Relaxed structures: Ba2LaCu3O7

Biaxial strain was applied to Ba2LaCu3O7 in the (001) plane. Positive strain is tensile. Indices refer to the conventional cell of the ordered crystal (Pmmm). The atoms and the rest of the lattice relaxed, so that the only stress is the imposed one.

Ba2LaCu3O7 (Pmmm), -1.5% biaxial strain in the (001) plane, relaxed in PBE (VASP):
{"group": "Pmmm", "cell": {"a": 3.854, "b": 3.925, "c": 12.083}, "sites": [["Ba", "2q", 0, 0, 0.1785], ["Cu", "1f", 0.5, 0.5, 0], ["Cu", "2t", 0.5, 0.5, 0.3442], ["La", "1c", 0, 0, 0.5], ["O", "1b", 0.5, 0, 0], ["O", "2r", 0, 0.5, 0.3702], ["O", "2s", 0.5, 0, 0.3673], ["O", "2t", 0.5, 0.5, 0.1557]]}

Ba2LaCu3O7 (Pmmm), +1.5% biaxial strain in the (001) plane, relaxed in PBE (VASP):
{"group": "Pmmm", "cell": {"a": 3.971, "b": 4.044, "c": 11.775}, "sites": [["Ba", "2q", 0, 0, 0.1795], ["Cu", "1f", 0.5, 0.5, 0], ["Cu", "2t", 0.5, 0.5, 0.3438], ["La", "1c", 0, 0, 0.5], ["O", "1b", 0.5, 0, 0], ["O", "2r", 0, 0.5, 0.3683], ["O", "2s", 0.5, 0, 0.3674], ["O", "2t", 0.5, 0.5, 0.1587]]}

Ba2LaCu3O7 (Pmmm), +3% biaxial strain in the (001) plane, relaxed in PBE (VASP):
{"group": "Pmmm", "cell": {"a": 4.03, "b": 4.104, "c": 11.641}, "sites": [["Ba", "2q", 0, 0, 0.18], ["Cu", "1f", 0.5, 0.5, 0], ["Cu", "2t", 0.5, 0.5, 0.3437], ["La", "1c", 0, 0, 0.5], ["O", "1b", 0.5, 0, 0], ["O", "2r", 0, 0.5, 0.3675], ["O", "2s", 0.5, 0, 0.3674], ["O", "2t", 0.5, 0.5, 0.1601]]}

Ba2LaCu3O7 (Pmmm), +3% biaxial strain in the (001) plane, other dimensions held, relaxed in PBE (VASP):
{"group": "Pmmm", "cell": {"a": 4.03, "b": 4.104, "c": 11.924}, "sites": [["Ba", "2q", 0, 0, 0.1803], ["Cu", "1f", 0.5, 0.5, 0], ["Cu", "2t", 0.5, 0.5, 0.3447], ["La", "1c", 0, 0, 0.5], ["O", "1b", 0.5, 0, 0], ["O", "2r", 0, 0.5, 0.3692], ["O", "2s", 0.5, 0, 0.3685], ["O", "2t", 0.5, 0.5, 0.1572]]}
